Relaxed structures: FeSe

Biaxial strain was applied to FeSe in the (0001) plane. Positive strain is tensile. The atoms and the rest of the lattice relaxed, so that the only stress is the imposed one.

FeSe (P63/mmc), -1.5% biaxial strain in the (0001) plane, spin-polarized, relaxed in PBE (VASP):
{"group": "P6_3/mmc", "cell": {"a": 3.77, "c": 5.071}, "sites": [["Fe", "2a", 0, 0, 0], ["Se", "2c", "1/3", "2/3", 0.25]]}

FeSe (P63/mmc), -0.75% biaxial strain in the (0001) plane, spin-polarized, relaxed in PBE (VASP):
{"group": "P6_3/mmc", "cell": {"a": 3.798, "c": 5.044}, "sites": [["Fe", "2a", 0, 0, 0], ["Se", "2c", "1/3", "2/3", 0.25]]}

FeSe (P63/mmc), +0.75% biaxial strain in the (0001) plane, spin-polarized, relaxed in PBE (VASP):
{"group": "P6_3/mmc", "cell": {"a": 3.856, "c": 4.999}, "sites": [["Fe", "2a", 0, 0, 0], ["Se", "2c", "1/3", "2/3", 0.25]]}

FeSe (P63/mmc), +1.5% biaxial strain in the (0001) plane, spin-polarized, relaxed in PBE (VASP):
{"group": "P6_3/mmc", "cell": {"a": 3.885, "c": 4.981}, "sites": [["Fe", "2a", 0, 0, 0], ["Se", "2c", "1/3", "2/3", 0.25]]}

FeSe (P63/mmc), +1.5% biaxial strain in the (0001) plane, other dimensions held, spin-polarized, relaxed in PBE (VASP):
{"group": "P6_3/mmc", "cell": {"a": 3.885, "c": 5.019}, "sites": [["Fe", "2a", 0, 0, 0], ["Se", "2c", "1/3", "2/3", 0.25]]}
